Relaxed structures: Cs2Sr2PBi

Biaxial strain was applied to Cs2Sr2PBi in the (100) plane. Positive strain is tensile. Indices refer to the conventional cell of the ordered crystal (P4mm). The atoms and the rest of the lattice relaxed, so that the only stress is the imposed one.

Cs2Sr2PBi (P4mm), -1.5% biaxial strain in the (100) plane, relaxed in r2SCAN (our DFT code):
{"group": "Pmm2", "cell": {"a": 5.479, "b": 5.603, "c": 8.526}, "sites": [["Bi", "1a", 0, 0, 0.5781], ["Cs", "1a", 0, 0, 0.0099], ["Cs", "1d", 0.5, 0.5, 0.7611], ["P", "1d", 0.5, 0.5, 0.1995], ["Sr", "1b", 0, 0.5, 0.361], ["Sr", "1c", 0.5, 0, 0.3561]]}

Cs2Sr2PBi (P4mm), -1.5% biaxial strain in the (100) plane, relaxed in PBEsol (our DFT code):
{"group": "Pmm2", "cell": {"a": 5.4, "b": 5.524, "c": 8.388}, "sites": [["Bi", "1a", 0, 0, 0.5819], ["Cs", "1a", 0, 0, 0.0113], ["Cs", "1d", 0.5, 0.5, 0.7603], ["P", "1d", 0.5, 0.5, 0.1968], ["Sr", "1b", 0, 0.5, 0.3604], ["Sr", "1c", 0.5, 0, 0.3551]]}

Cs2Sr2PBi (P4mm), -1.5% biaxial strain in the (100) plane, relaxed in mBEEF (VASP):
{"group": "Pmm2", "cell": {"a": 5.499, "b": 5.622, "c": 8.583}, "sites": [["Bi", "1a", 0, 0, 0.5774], ["Cs", "1a", 0, 0, 0.0074], ["Cs", "1d", 0.5, 0.5, 0.7617], ["P", "1d", 0.5, 0.5, 0.2011], ["Sr", "1b", 0, 0.5, 0.3611], ["Sr", "1c", 0.5, 0, 0.357]]}

Cs2Sr2PBi (P4mm), +1.5% biaxial strain in the (100) plane, relaxed in r2SCAN (our DFT code):
{"group": "Pmm2", "cell": {"a": 5.524, "b": 5.646, "c": 8.785}, "sites": [["Bi", "1a", 0, 0, 0.4238], ["Cs", "1a", 0, 0, 0.9924], ["Cs", "1d", 0.5, 0.5, 0.2421], ["P", "1d", 0.5, 0.5, 0.7955], ["Sr", "1b", 0, 0.5, 0.6382], ["Sr", "1c", 0.5, 0, 0.6423]]}

Cs2Sr2PBi (P4mm), +1.5% biaxial strain in the (100) plane, relaxed in PBEsol (our DFT code):
{"group": "Pmm2", "cell": {"a": 5.443, "b": 5.564, "c": 8.643}, "sites": [["Bi", "1a", 0, 0, 0.42], ["Cs", "1a", 0, 0, 0.9913], ["Cs", "1d", 0.5, 0.5, 0.2428], ["P", "1d", 0.5, 0.5, 0.7981], ["Sr", "1b", 0, 0.5, 0.6389], ["Sr", "1c", 0.5, 0, 0.6433]]}

Cs2Sr2PBi (P4mm), +1.5% biaxial strain in the (100) plane, relaxed in mBEEF (VASP):
{"group": "Pmm2", "cell": {"a": 5.542, "b": 5.666, "c": 8.845}, "sites": [["Bi", "1a", 0, 0, 0.4243], ["Cs", "1a", 0, 0, 0.9942], ["Cs", "1d", 0.5, 0.5, 0.2422], ["P", "1d", 0.5, 0.5, 0.7939], ["Sr", "1b", 0, 0.5, 0.6382], ["Sr", "1c", 0.5, 0, 0.6415]]}

Cs2Sr2PBi (P4mm), +3% biaxial strain in the (100) plane, relaxed in r2SCAN (our DFT code):
{"group": "Pmm2", "cell": {"a": 5.491, "b": 5.729, "c": 8.915}, "sites": [["Bi", "1a", 0, 0, 0.4247], ["Cs", "1a", 0, 0, 0.9931], ["Cs", "1d", 0.5, 0.5, 0.2453], ["P", "1d", 0.5, 0.5, 0.7923], ["Sr", "1b", 0, 0.5, 0.6359], ["Sr", "1c", 0.5, 0, 0.643]]}

Cs2Sr2PBi (P4mm), +3% biaxial strain in the (100) plane, relaxed in PBEsol (our DFT code):
{"group": "Pmm2", "cell": {"a": 5.411, "b": 5.646, "c": 8.771}, "sites": [["Bi", "1a", 0, 0, 0.4208], ["Cs", "1a", 0, 0, 0.9922], ["Cs", "1d", 0.5, 0.5, 0.2462], ["P", "1d", 0.5, 0.5, 0.7945], ["Sr", "1b", 0, 0.5, 0.6364], ["Sr", "1c", 0.5, 0, 0.6442]]}

Cs2Sr2PBi (P4mm), +3% biaxial strain in the (100) plane, relaxed in mBEEF (VASP):
{"group": "Pmm2", "cell": {"a": 5.509, "b": 5.75, "c": 8.975}, "sites": [["Bi", "1a", 0, 0, 0.4249], ["Cs", "1a", 0, 0, 0.9946], ["Cs", "1d", 0.5, 0.5, 0.246], ["P", "1d", 0.5, 0.5, 0.7905], ["Sr", "1b", 0, 0.5, 0.6363], ["Sr", "1c", 0.5, 0, 0.642]]}

Cs2Sr2PBi (P4mm), +3% biaxial strain in the (100) plane, other dimensions held, relaxed in r2SCAN (our DFT code):
{"group": "Pmm2", "cell": {"a": 5.562, "b": 5.729, "c": 8.915}, "sites": [["Bi", "1a", 0, 0, 0.426], ["Cs", "1a", 0, 0, 0.9932], ["Cs", "1d", 0.5, 0.5, 0.2471], ["P", "1d", 0.5, 0.5, 0.7895], ["Sr", "1b", 0, 0.5, 0.6369], ["Sr", "1c", 0.5, 0, 0.6416]]}

Cs2Sr2PBi (P4mm), +3% biaxial strain in the (100) plane, other dimensions held, relaxed in PBEsol (our DFT code):
{"group": "Pmm2", "cell": {"a": 5.482, "b": 5.646, "c": 8.771}, "sites": [["Bi", "1a", 0, 0, 0.4222], ["Cs", "1a", 0, 0, 0.9923], ["Cs", "1d", 0.5, 0.5, 0.2482], ["P", "1d", 0.5, 0.5, 0.7914], ["Sr", "1b", 0, 0.5, 0.6375], ["Sr", "1c", 0.5, 0, 0.6426]]}

Cs2Sr2PBi (P4mm), +3% biaxial strain in the (100) plane, other dimensions held, relaxed in mBEEF (VASP):
{"group": "Pmm2", "cell": {"a": 5.582, "b": 5.75, "c": 8.975}, "sites": [["Bi", "1a", 0, 0, 0.4264], ["Cs", "1a", 0, 0, 0.9947], ["Cs", "1d", 0.5, 0.5, 0.2479], ["P", "1d", 0.5, 0.5, 0.7876], ["Sr", "1b", 0, 0.5, 0.6371], ["Sr", "1c", 0.5, 0, 0.6406]]}
